Computed properties of TeMoO6 (Pmm2)

This crystal was derived from WMoO6 (Pmm2; itself made from WO3 by substitution) by replacing W by Te.

Method
PBEsol: plane-wave DFT (VASP), gave the structure
SevenNet-l3i5: machine-learned potential, relaxed for itself

Computing times, on virtual CPUs of a shared server
Method | k-points | One run
PBEsol (VASP) | 11×5×10 | 2.4 min on 2 CPUs
SevenNet-l3i5 | n/a | under 1 s on 1 CPU
One run is the wall time to compute the 8-atom cell from scratch, at fixed geometry with those k-points, plus any analysis of its bands, orbitals and charges, which differs between methods.

A machine-learned potential finds that this structure, once disturbed, distorts and gains at least 72 meV per atom. The density of states is a broadened average over interpolated bands, and can be 20% or more from the value at the Fermi level itself. The orbitals' densities at the program's own Fermi level add up to more than the PBEsol density of states. Two such values in three are over 10% too low, and some by half.

Structure
data_TeMoO6
_symmetry_space_group_name_H-M 'Pmm2'
_symmetry_Int_Tables_number 25
_cell_length_a 3.777
_cell_length_b 7.544
_cell_length_c 3.843
_cell_angle_alpha 90
_cell_angle_beta 90
_cell_angle_gamma 90
loop_
_atom_site_label
_atom_site_fract_x
_atom_site_fract_y
_atom_site_fract_z
O1 0.5 0 0.9966
O2 0.5 0.5 0.992
O3 0 0.5 0.4914
O4 0 0 0.499
O5 0 0.248 0.9903
Mo1 0 0 0.0496
Te1 0 0.5 0.9909

Properties
Method | Formation energy (eV/atom) | Volume per atom (Å³) | Density of states at E_F (states/eV per atom)
PBEsol | −1.389 | 13.69 | 0.08
SevenNet-l3i5 | n/a | 14.31 | n/a

It has no band gap in PBEsol, and the states at the Fermi level are mainly O p.

Stability
At 0 K, SevenNet-l3i5 finds it unstable, with imaginary vibration at the zone centre (down to 221i cm⁻¹).